Fe4Te3S5 (R3)

Fe4Te3S5 was derived from FeTe2 (Pnnm) by relaxing it anew from the pyrite structure, then replacing 62.5% of the Te by S in an ordered pattern.

PBE: plane-wave DFT (GPAW), gave the structure
PET-OMat-S: machine-learned potential, relaxed for itself
r2SCAN: meta-GGA DFT (GPAW), at the PBE geometry

Computing times, on virtual CPUs of a shared server
Method | k-points | One run
PBE (GPAW) | 5×5×5 | 2.5 min on 2 CPUs
r2SCAN (GPAW) | 5×5×5 | 4.3 min on 6 CPUs
PET-OMat-S | n/a | under 1 s on 1 CPU
One run is the wall time to compute the 12-atom cell from scratch, at fixed geometry with those k-points, plus any analysis of its bands, orbitals and charges, which differs between methods.

The properties listed below are for a state with no moment on Fe. Spin-orbit coupling is left out of the properties listed below, though the crystal holds Te. The formation energy's elemental references include the S8 molecule.

The crystal is trigonal (R3). Its primitive cell in extended XYZ format, in Å:
12
Lattice="5.7609 -0.0469 -0.0469 -0.0469 5.7609 0.0469 -0.0469 0.0469 5.7609" pbc="T T T"
Fe 2.9 2.814 5.671
Fe 2.809 5.688 3.044
Fe 5.574 2.858 2.784
Fe 0.073 0.14 0.001
S 0.624 5.09 2.233
S 5.006 2.128 0.662
S 2.148 0.755 5.032
S 3.539 3.566 3.612
S 4.999 0.715 3.572
Te 0.656 3.664 5.039
Te 3.579 5.012 0.76
Te 2.097 2.136 2.155

At 0 K, PET-OMat-S finds no imaginary vibration at the zone centre.

Method | Band gap (eV) | Formation energy (eV/atom) | Volume per atom (Å³) | Bulk modulus (GPa)
PBE | 0.02 | −0.291 | 15.93 | n/a
PET-OMat-S | n/a | −0.282 | 15.83 | 128
r2SCAN | 0.19 | n/a | n/a | n/a